Relaxed structures: MgCdGeSiO6

Biaxial strain was applied to MgCdGeSiO6 in the (0001) plane. Positive strain is tensile. Indices refer to the conventional cell of the ordered crystal (R3). The atoms and the rest of the lattice relaxed, so that the only stress is the imposed one.

MgCdGeSiO6 (R3), -3% biaxial strain in the (0001) plane, relaxed in r2SCAN (VASP):
{"group": "R3", "cell": {"a": 4.8, "c": 14.526}, "sites": [["Cd", "3a", 0, 0, 0.6359], ["Ge", "3a", 0, 0, 0.8391], ["Mg", "3a", 0, 0, 0.3588], ["O", "9b", 0.0305, 0.6899, 0.7628], ["O", "9b", 0.0784, 0.356, 0.906], ["Si", "3a", 0, 0, 0.1596]]}

MgCdGeSiO6 (R3), -3% biaxial strain in the (0001) plane, relaxed in PBEsol (VASP):
{"group": "R3", "cell": {"a": 4.809, "c": 14.545}, "sites": [["Cd", "3a", 0, 0, 0.6356], ["Ge", "3a", 0, 0, 0.8392], ["Mg", "3a", 0, 0, 0.359], ["O", "9b", 0.0311, 0.691, 0.7625], ["O", "9b", 0.0776, 0.3564, 0.9063], ["Si", "3a", 0, 0, 0.1595]]}

MgCdGeSiO6 (R3), -1.5% biaxial strain in the (0001) plane, relaxed in r2SCAN (VASP):
{"group": "R3", "cell": {"a": 4.875, "c": 14.372}, "sites": [["Cd", "3a", 0, 0, 0.6336], ["Ge", "3a", 0, 0, 0.8398], ["Mg", "3a", 0, 0, 0.3599], ["O", "9b", 0.032, 0.6918, 0.7626], ["O", "9b", 0.08, 0.3568, 0.9066], ["Si", "3a", 0, 0, 0.1592]]}

MgCdGeSiO6 (R3), -1.5% biaxial strain in the (0001) plane, relaxed in PBEsol (VASP):
{"group": "R3", "cell": {"a": 4.884, "c": 14.389}, "sites": [["Cd", "3a", 0, 0, 0.3667], ["Ge", "3a", 0, 0, 0.1602], ["Mg", "3a", 0, 0, 0.6398], ["O", "9b", 0.0065, 0.6404, 0.571], ["O", "9b", 0.0239, 0.4125, 0.4265], ["Si", "3a", 0, 0, 0.8409]]}

MgCdGeSiO6 (R3), +1.5% biaxial strain in the (0001) plane, relaxed in r2SCAN (VASP):
{"group": "R3", "cell": {"a": 5.023, "c": 14.09}, "sites": [["Cd", "3a", 0, 0, 0.6296], ["Ge", "3a", 0, 0, 0.8412], ["Mg", "3a", 0, 0, 0.3618], ["O", "9b", 0.0344, 0.6946, 0.7622], ["O", "9b", 0.0814, 0.3586, 0.9074], ["Si", "3a", 0, 0, 0.1585]]}

MgCdGeSiO6 (R3), +1.5% biaxial strain in the (0001) plane, relaxed in PBEsol (VASP):
{"group": "R3", "cell": {"a": 5.032, "c": 14.098}, "sites": [["Cd", "3a", 0, 0, 0.6293], ["Ge", "3a", 0, 0, 0.8412], ["Mg", "3a", 0, 0, 0.3623], ["O", "9b", 0.0352, 0.6958, 0.7619], ["O", "9b", 0.0804, 0.3591, 0.9077], ["Si", "3a", 0, 0, 0.1584]]}

MgCdGeSiO6 (R3), +3% biaxial strain in the (0001) plane, relaxed in r2SCAN (VASP):
{"group": "R3", "cell": {"a": 5.097, "c": 13.959}, "sites": [["Cd", "3a", 0, 0, 0.6278], ["Ge", "3a", 0, 0, 0.8419], ["Mg", "3a", 0, 0, 0.3626], ["O", "9b", 0.0353, 0.6956, 0.762], ["O", "9b", 0.0814, 0.3595, 0.9078], ["Si", "3a", 0, 0, 0.1581]]}

MgCdGeSiO6 (R3), +3% biaxial strain in the (0001) plane, relaxed in PBEsol (VASP):
{"group": "R3", "cell": {"a": 5.107, "c": 13.964}, "sites": [["Cd", "3a", 0, 0, 0.6276], ["Ge", "3a", 0, 0, 0.8418], ["Mg", "3a", 0, 0, 0.3632], ["O", "9b", 0.0361, 0.6968, 0.7618], ["O", "9b", 0.0803, 0.3601, 0.9081], ["Si", "3a", 0, 0, 0.158]]}

MgCdGeSiO6 (R3), +3% biaxial strain in the (0001) plane, other dimensions held, relaxed in r2SCAN (VASP):
{"group": "R3", "cell": {"a": 5.097, "c": 14.226}, "sites": [["Cd", "3a", 0, 0, 0.6288], ["Ge", "3a", 0, 0, 0.8412], ["Mg", "3a", 0, 0, 0.3631], ["O", "9b", 0.036, 0.6963, 0.7627], ["O", "9b", 0.0806, 0.3592, 0.9067], ["Si", "3a", 0, 0, 0.1587]]}

MgCdGeSiO6 (R3), +3% biaxial strain in the (0001) plane, other dimensions held, relaxed in PBEsol (VASP):
{"group": "R3", "cell": {"a": 5.107, "c": 14.239}, "sites": [["Cd", "3a", 0, 0, 0.6285], ["Ge", "3a", 0, 0, 0.841], ["Mg", "3a", 0, 0, 0.3635], ["O", "9b", 0.0369, 0.6975, 0.7624], ["O", "9b", 0.0796, 0.3598, 0.907], ["Si", "3a", 0, 0, 0.1587]]}
